Tetragonal Ti4HfGe3 from first principles

Ti4HfGe3 was modelled from Ti4VGe3 (I4/mcm) by replacing V by Hf.

We optimised the atoms and lattice with plane-wave r2SCAN in VASP, keeping the symmetry. For comparison we relaxed it with PBEsol (GPAW) and the machine-learned potential PET-OMat-S.

Computing times, on virtual CPUs of a shared Intel Xeon server
Method | k-points | One run
r2SCAN (VASP) | 7×7×7 | not given
PBEsol (GPAW) | 7×7×7 | 4.2 min on 8 CPUs
MVS (VASP) | 7×7×7 | not given
PET-OMat-S | n/a | under 1 s on 1 CPU
One run is the wall time to compute the 16-atom cell from scratch, at fixed geometry with those k-points, plus any analysis of its bands, orbitals and charges, which differs between methods.

The density of states is a broadened average over interpolated bands, and can be 20% or more from the value at the Fermi level itself. The k-mesh alone can make changes of about 3% in the density of states, so its trend here is hardly resolved.

Tetragonal, I4/mcm (No. 140), with a = 10.098 Å, c = 5.216 Å
Ti 16k (0.0769, 0.2192, 0)
Hf 4b (0, 1/2, 1/4)
Ge 4a (0, 0, 1/4), 8h (0.3325, 0.1675, 0)

At 0 K, PET-OMat-S finds no imaginary vibration at the zone centre.

Method | Formation energy (eV/atom) | Volume per atom (Å³) | Bulk modulus (GPa) | Density of states within 0.4 eV of E_F (states/eV per atom)
r2SCAN | −0.656 | 16.62 | n/a | 0.77
PBEsol | −0.663 | 16.27 | n/a | 0.87
PET-OMat-S | −0.594 | 16.78 | 127 | n/a

It has no band gap in r2SCAN, and the states at the Fermi level are mainly Ti d.